Crystal record: Pb6TeSe2S3 (C2/m)

Pb6TeSe2S3 was built from In2TeS (R-3m; itself made from InTe by substitution) by replacing In by Pb, then replacing 66.7% of the Te by Se in an ordered pattern.

PBEsol: plane-wave DFT (VASP), gave the structure
HSE06@PBE: hybrid DFT (GPAW), at the PBEsol geometry
PET-OMAD-S: machine-learned potential, relaxed for itself

Computing times, on virtual CPUs of a shared server
Method | k-points | One run
PBEsol (VASP) | 4×4×4 | not given
GLLB-SC (GPAW) | 4×4×4 | 2.1 min on 2 CPUs
HSE06@PBE (GPAW) | 2×2×2 | 2.5 min on 4 CPUs
PET-OMAD-S | n/a | under 1 s on 1 CPU
One run is the wall time to compute the 12-atom cell from scratch, at fixed geometry with those k-points, plus any analysis of its bands, orbitals and charges, which differs between methods.

Spin-orbit coupling is left out of the properties listed below, though the crystal holds Pb and Te. The formation energy's elemental references include the S8 molecule.

The crystal is monoclinic (C2/m). Its primitive cell in fractional coordinates:
a, b, c = 7.421, 7.429, 7.421 Å; α, β, γ = 60.04°, 109.58°, 99.63°
S 0.5 0.3333 0.8333
S 0.5 0.6562 0.1719
S 0.5 0.0105 0.4948
Pb 0.7358 0.677 0.9012
Pb 0.7358 0.9897 0.2449
Pb 0.7329 0.3333 0.5875
Pb 0.2642 0.9897 0.7654
Pb 0.2671 0.3333 0.0792
Pb 0.2642 0.677 0.4218
Se 0 0.9968 0.0016
Se 0 0.6699 0.6651
Te 0 0.3333 0.3333

Property | PBEsol | HSE06@PBE | PET-OMAD-S
Band gap (eV) | 0.23 | 0.65 | n/a
Formation energy (eV/atom) | −0.503 | n/a | −0.501
Volume per atom (Å³) | 27.83 | n/a | 27.87
Bulk modulus (GPa) | n/a | n/a | 48

The PBEsol gap is so narrow that the bands may be crossed or inverted.

At 0 K, PET-OMAD-S finds no imaginary vibration at the zone centre. Its PBEsol energy of mixing from Pb2TeS and Pb2SeS in the R-3m structure is +7 meV/atom.